Relaxed structures: TiCo2

In TiCo2, every Ti atom was replaced by Zr, Nb or Ta. Each began in the structure of TiCo2, and the atoms and the lattice relaxed within its symmetry.

ZrCo2 (Fd-3m), held on the lattice of TiCo2, relaxed in PBEsol (VASP):
{"group": "Fd-3m", "origin": 2, "cell": {"a": 6.544}, "sites": [["Co", "16d", 0, 0, 0.5], ["Zr", "8a", 0.125, 0.125, 0.125]]}
